Relaxed structures: Ga3AlP2As2

A uniaxial stress strained Ga3AlP2As2 along [010]. Positive strain is tensile. Indices refer to the conventional cell of the ordered crystal (Amm2). On the tetragonal axes of the simpler crystal in which Al and Ga aren't told apart, [010] is of the type <100>. The atoms and the rest of the lattice relaxed, so that the only stress is the imposed one.

Ga3AlP2As2 (Amm2), relaxed in PBE (Quantum ESPRESSO):
{"group": "Amm2", "cell": {"a": 3.976, "b": 7.95, "c": 11.245}, "sites": [["Al", "2b", 0.5, 0, 0.4946], ["As", "4e", 0.5, 0.2488, 0.6247], ["Ga", "2b", 0.5, 0, 0.9959], ["Ga", "4d", 0, 0.2498, 0.7546], ["P", "2a", 0, 0, 0.3755], ["P", "2a", 0, 0, 0.8753]]}

Ga3AlP2As2 (Amm2), -2.4% uniaxial strain along [010], relaxed in PBE (Quantum ESPRESSO):
{"group": "Amm2", "cell": {"a": 3.978, "b": 7.759, "c": 11.358}, "sites": [["Al", "2b", 0.5, 0, 0.4938], ["As", "4e", 0.5, 0.2486, 0.6256], ["Ga", "2b", 0.5, 0, 0.9951], ["Ga", "4d", 0, 0.2498, 0.7538], ["P", "2a", 0, 0, 0.3762], ["P", "2a", 0, 0, 0.8761]]}

Ga3AlP2As2 (Amm2), -1.2% uniaxial strain along [010], relaxed in PBE (Quantum ESPRESSO):
{"group": "Amm2", "cell": {"a": 3.977, "b": 7.854, "c": 11.302}, "sites": [["Al", "2b", 0.5, 0, 0.4942], ["As", "4e", 0.5, 0.2487, 0.6252], ["Ga", "2b", 0.5, 0, 0.9956], ["Ga", "4d", 0, 0.2498, 0.7542], ["P", "2a", 0, 0, 0.3758], ["P", "2a", 0, 0, 0.8757]]}

Ga3AlP2As2 (Amm2), +1.2% uniaxial strain along [010], relaxed in PBE (Quantum ESPRESSO):
{"group": "Amm2", "cell": {"a": 3.975, "b": 8.045, "c": 11.188}, "sites": [["Al", "2b", 0.5, 0, 0.4951], ["As", "4e", 0.5, 0.2489, 0.6242], ["Ga", "2b", 0.5, 0, 0.9963], ["Ga", "4d", 0, 0.2498, 0.755], ["P", "2a", 0, 0, 0.3752], ["P", "2a", 0, 0, 0.875]]}

Ga3AlP2As2 (Amm2), +2.4% uniaxial strain along [010], relaxed in PBE (Quantum ESPRESSO):
{"group": "Amm2", "cell": {"a": 3.974, "b": 8.14, "c": 11.129}, "sites": [["Al", "2b", 0.5, 0, 0.4955], ["As", "4e", 0.5, 0.249, 0.6238], ["Ga", "2b", 0.5, 0, 0.9966], ["Ga", "4d", 0, 0.2499, 0.7554], ["P", "2a", 0, 0, 0.375], ["P", "2a", 0, 0, 0.8746]]}

Ga3AlP2As2 (Amm2), +2.4% uniaxial strain along [010], other dimensions held, relaxed in PBE (Quantum ESPRESSO):
{"group": "Amm2", "cell": {"a": 3.976, "b": 8.14, "c": 11.245}, "sites": [["Al", "2b", 0.5, 0, 0.4955], ["As", "4e", 0.5, 0.2489, 0.6238], ["Ga", "2b", 0.5, 0, 0.9966], ["Ga", "4d", 0, 0.2499, 0.7553], ["P", "2a", 0, 0, 0.375], ["P", "2a", 0, 0, 0.8747]]}
